Relaxed structures: MoCoSi

A uniaxial stress strained MoCoSi along [11-20]. Positive strain is tensile. Indices refer to the conventional cell of the ordered crystal (P-62m). The atoms and the rest of the lattice relaxed, so that the only stress is the imposed one.

MoCoSi (P-62m), -1.5% uniaxial strain along [11-20], relaxed in PBE (VASP):
{"group": "Amm2", "cell": {"a": 3.656, "b": 10.46, "c": 5.94}, "sites": [["Co", "2b", 0.5, 0, 0.2486], ["Co", "4e", 0.5, 0.1246, 0.8765], ["Mo", "2a", 0, 0, 0.5819], ["Mo", "4d", 0, 0.2083, 0.2078], ["Si", "2a", 0, 0, 0.0006], ["Si", "4e", 0.5, 0.1666, 0.5001]]}

MoCoSi (P-62m), -0.75% uniaxial strain along [11-20], relaxed in PBE (VASP):
{"group": "Amm2", "cell": {"a": 3.64, "b": 10.453, "c": 5.985}, "sites": [["Co", "2b", 0.5, 0, 0.2488], ["Co", "4e", 0.5, 0.1246, 0.876], ["Mo", "2a", 0, 0, 0.5831], ["Mo", "4d", 0, 0.2081, 0.2079], ["Si", "2a", 0, 0, 0.0003], ["Si", "4e", 0.5, 0.1666, 0.5001]]}

MoCoSi (P-62m), +0.75% uniaxial strain along [11-20], relaxed in PBE (VASP):
{"group": "Amm2", "cell": {"a": 3.611, "b": 10.437, "c": 6.076}, "sites": [["Co", "2b", 0.5, 0, 0.7507], ["Co", "4e", 0.5, 0.1245, 0.125], ["Mo", "2a", 0, 0, 0.4147], ["Mo", "4d", 0, 0.2078, 0.7921], ["Si", "2a", 0, 0, 0.0001], ["Si", "4e", 0.5, 0.1667, 0.5001]]}

MoCoSi (P-62m), +1.5% uniaxial strain along [11-20], relaxed in PBE (VASP):
{"group": "Amm2", "cell": {"a": 3.597, "b": 10.429, "c": 6.121}, "sites": [["Co", "2b", 0.5, 0, 0.7503], ["Co", "4e", 0.5, 0.1244, 0.1256], ["Mo", "2a", 0, 0, 0.4136], ["Mo", "4d", 0, 0.2076, 0.7921], ["Si", "2a", 0, 0, 0.0002], ["Si", "4e", 0.5, 0.1668, 0.5003]]}

MoCoSi (P-62m), +1.5% uniaxial strain along [11-20], other dimensions held, relaxed in PBE (VASP):
{"group": "Amm2", "cell": {"a": 3.625, "b": 10.445, "c": 6.121}, "sites": [["Co", "2b", 0.5, 0, 0.7503], ["Co", "4e", 0.5, 0.1244, 0.1255], ["Mo", "2a", 0, 0, 0.414], ["Mo", "4d", 0, 0.2078, 0.792], ["Si", "2a", 0, 0, 0.0002], ["Si", "4e", 0.5, 0.1668, 0.5003]]}
